Orthorhombic ZnAl2P2I2 from first principles

ZnAl2P2I2 was derived from ZnAl2P2I2 (C2; itself made from ZnAl2Te4 by substitution) by rearranging the Al and Zn atoms into a pattern of space group C2.

Method
We optimised the atoms and lattice with plane-wave PBE+D3(BJ) in GPAW, keeping the symmetry. We then ran the hybrid HSE06 (VASP) on the result. For comparison we relaxed it with the machine-learned potential PET-MAD-S 1.6+D3(BJ).

Computing times, on virtual CPUs of a shared server
Method | k-points | One run
PBE+D3(BJ) (GPAW) | 5×5×5 | 3.4 min on 2 CPUs
HSE06 (VASP) | 3×3×3 | not given
PET-MAD-S 1.6+D3(BJ) | n/a | under 1 s on 1 CPU
One run is the wall time to compute the 7-atom cell from scratch, at fixed geometry with those k-points, plus any analysis of its bands, orbitals and charges, which differs between methods.

The HSE06 k-mesh misses a band edge, which was reached by a step of 0.41 eV along the PBE+D3(BJ) bands. Spin-orbit coupling is left out of the properties listed below, though the crystal holds I. The formation energy's elemental references include the I2 molecule and orthorhombic P.

Structure
The crystal is orthorhombic (Fmm2). Its primitive cell in POSCAR format:
ZnAl2P2I2
1.0
-4.8993 3.45 4.0407
-7.1133 0.2493 0.0478
-2.1567 -3.118 4.0885
Zn Al P I
1 2 2 2
Direct
0.6694 0.6694 0.8306
0.5287 0.5287 0.4713
0.0287 0.0287 0.9713
0.3594 0.9125 0.5875
0.9125 0.3594 0.1406
0.1317 0.6195 0.3683
0.6195 0.1317 0.8805

Stability
At 0 K, PET-MAD-S 1.6+D3(BJ) finds no imaginary vibration in a supercell of 56 atoms.

Properties
Band gap (eV): PBE+D3(BJ) gives 0.75, HSE06 gives 1.42
Formation energy (eV/atom): PBE+D3(BJ) gives −0.399, PET-MAD-S 1.6+D3(BJ) gives −0.499
Volume per atom (Å³): PBE+D3(BJ) gives 26.58, PET-MAD-S 1.6+D3(BJ) gives 26.92
Bulk modulus (GPa): PET-MAD-S 1.6+D3(BJ) gives 24

In PBE+D3(BJ) the gap is indirect; the valence edge is mainly P p; the conduction edge is mainly Zn p and Al p.